Relaxed structures: IrNiSi2

Films of IrNiSi2 with (110) faces were cut to different thicknesses. Each has the bulk's composition, and bare surfaces. Indices refer to the conventional cell of the ordered crystal (Pmm2). The in-plane lattice was held at the bulk's, and all atoms relaxed.

The (110) surface of IrNiSi2 (Pmm2), 4.5 Å film, relaxed in PBEsol (Quantum ESPRESSO):
8
Lattice="4.9291 0 0 0 4.5229 0 0 0 15.23" pbc="T T F"
Si 0.754 0.6 6.37
Ni 3.348 0.6 6.467
Ir 1.637 2.861 6.644
Si 4.119 2.861 6.602
Ir 1.637 0.6 8.586
Si 4.119 0.6 8.628
Ni 3.348 2.861 8.763
Si 0.754 2.861 8.86

The (110) surface of IrNiSi2 (Pmm2), 6.7 Å film, relaxed in PBEsol (Quantum ESPRESSO):
12
Lattice="4.9291 0 0 0 4.5229 0 0 0 17.46" pbc="T T F"
Si 0.767 0.793 6.394
Ni 3.373 0.793 6.528
Si 4.131 3.055 6.51
Ir 1.66 3.055 6.649
Ir 1.617 0.8 8.73
Si 4.101 0.8 8.73
Si 0.655 3.061 8.73
Ni 3.34 3.061 8.73
Ir 1.66 3.068 10.811
Ni 3.373 0.806 10.932
Si 4.131 3.068 10.95
Si 0.767 0.806 11.066

The (110) surface of IrNiSi2 (Pmm2), 8.9 Å film, relaxed in PBEsol (Quantum ESPRESSO):
16
Lattice="4.9291 0 0 0 4.5229 0 0 0 19.69" pbc="T T F"
Si 0.785 0.712 6.35
Ni 3.369 0.736 6.457
Si 4.117 3.004 6.583
Ir 1.662 2.971 6.669
Si 4.104 0.778 8.615
Ir 1.631 0.772 8.688
Si 0.7 3.055 8.788
Ni 3.349 3.041 8.861
Ni 3.349 1.22 10.829
Si 0.7 1.206 10.902
Ir 1.631 3.489 11.002
Si 4.104 3.483 11.075
Ir 1.662 1.29 13.021
Si 4.117 1.257 13.107
Ni 3.369 3.525 13.233
Si 0.785 3.549 13.34
